Relaxed structures: BaZrO3

Superlattices of BaZrO3 and BaPbO3 were built with (001) interfaces. Each has n planes of Zr and then n of Pb, and n was varied. Each stands free: its atoms and lattice relaxed, so the two kinds of layer share one in-plane lattice. The two pure crystals are given unstrained, in the same structure.

Ba2ZrPbO6 (P4/mmm), 1 + 1 superlattice, unstable to distortion according to a learned potential, relaxed in PBE (Quantum ESPRESSO):
{"group": "P4/mmm", "cell": {"a": 4.287, "c": 8.536}, "sites": [["Ba", "2g", 0, 0, 0.252], ["O", "2e", 0, 0.5, 0.5], ["O", "2f", 0, 0.5, 0], ["O", "2h", 0.5, 0.5, 0.2564], ["Pb", "1c", 0.5, 0.5, 0], ["Zr", "1d", 0.5, 0.5, 0.5]]}

Ba2ZrPbO6 (P4/mmm), 2 + 2 superlattice, relaxed in PBE (Quantum ESPRESSO):
{"group": "P4/mmm", "cell": {"a": 4.287, "c": 17.135}, "sites": [["Ba", "1a", 0, 0, 0], ["Ba", "1b", 0, 0, 0.5], ["Ba", "2g", 0, 0, 0.2528], ["O", "1c", 0.5, 0.5, 0], ["O", "1d", 0.5, 0.5, 0.5], ["O", "2h", 0.5, 0.5, 0.2562], ["O", "4i", 0, 0.5, 0.1286], ["O", "4i", 0, 0.5, 0.3782], ["Pb", "2h", 0.5, 0.5, 0.1278], ["Zr", "2h", 0.5, 0.5, 0.3776]]}
